Mn2NiP2O8 (P21/c)

The starting structure is that of CuNi2P2O8 (P21/c), with Ni replaced by Mn, and Cu replaced by Ni.

VASP relaxed the atoms and the lattice in PBE+U, with PBE PAW potentials (O, P, Mn_pv, Ni_pv), a 520 eV cutoff, Gaussian smearing of 0.05 eV, U = 3.9 eV on Mn d, U = 6.2 eV on Ni d and 6×3×4 k-points along the computed cell's own vectors. r2SCAN was run once at that geometry, with no U, from the same starting spins. The spins are collinear and spin–orbit coupling is left out, so no moment has an orbital part. An atom's moment is the part within a sphere round it, so the atoms' moments needn't add up to the cell's. In a test, such moments on V to Ni lay typically 0.2 to 0.4 μB from measured ordered moments. In a test, a search of spin orders like the one below ended with antiparallel spins for three in four known antiferromagnets, and with parallel ones for seven in eight ferromagnets.

Computing times, on virtual CPUs of a shared server
Method | k-points | Work | Runs | Total CPU time
PBE+U (VASP) | 6×3×4 | 1 cell of 26 atoms, relaxed | 6 | 9.7 h
r2SCAN (VASP) | 6×3×4 | 1 cell of 26 atoms, fixed geometry | 1 | 2.3 h
A total includes any relaxation, mostly from another method's geometry, and further runs for band edges, spin states, other properties or references, whose cells and meshes can differ.

The PBE+U formation energy is against the pure elements, each relaxed by the same method but with no U on Mn or Ni. It includes the fitted corrections of Wang et al. (2021) that the Materials Project uses: −0.687 eV for each O, −1.668 eV for each Mn and −2.541 eV for each Ni. In a test on known compounds, such values lay typically 0.05 eV per atom from measured enthalpies, and over 0.18 in one case of ten. It doesn't show whether the crystal is stable against other compounds.

Property | Method and value
Net spin moment of the 26-atom cell | PBE+U gives 16.00 μB, r2SCAN gives 16.00 μB
Formation energy | PBE+U gives −2.390 eV/atom
Volume | PBE+U gives 12.19 Å³ per atom

In PBE+U the state given has antiparallel spins that don't cancel, and a gap at the computed k-points. Its spins started with sizes of 5 μB on Mn and 3 μB on Ni. The crystal was first relaxed from a start with parallel spins, and two other patterns of signs were then tried at that geometry. The lower lay 6 meV per atom of Mn or Ni below the first state, so it was relaxed in its turn and is the one given. The first had parallel spins, with a net moment of 24.00 μB for this cell. So small a difference leaves the true order open. The relaxation kept the symmetry of the atoms and their starting spins. Any distortions of under 0.02 Å were then averaged out.

The crystal is monoclinic, P21/c (No. 14), with a = 4.965 Å, b = 9.536 Å, c = 8.291 Å, β = 126.2°. These and the sites are of the conventional cell, and the computed one has 26 atoms.

Element | Site | Position | Spin moment in PBE+U (μB) | Spin moment in r2SCAN (μB)
O | 4e | 0.6788, 0.1211, 0.0203 | 0.00 | −0.01
O | 4e | 0.3800, 0.1658, 0.3004 | 0.01 | 0.02
O | 4e | 0.2267, 0.4133, 0.1511 | 0.03 | 0.05
O | 4e | 0.0669, 0.3326, 0.3742 | −0.01 | −0.01
P | 4e | 0.3383, 0.3214, 0.3351 | 0.01 | 0.01
Mn | 4e | 0.1592, 0.6331, 0.1625 | 4.64 | 4.57
Ni | 2a | 0, 0, 0 | −1.81 | −1.71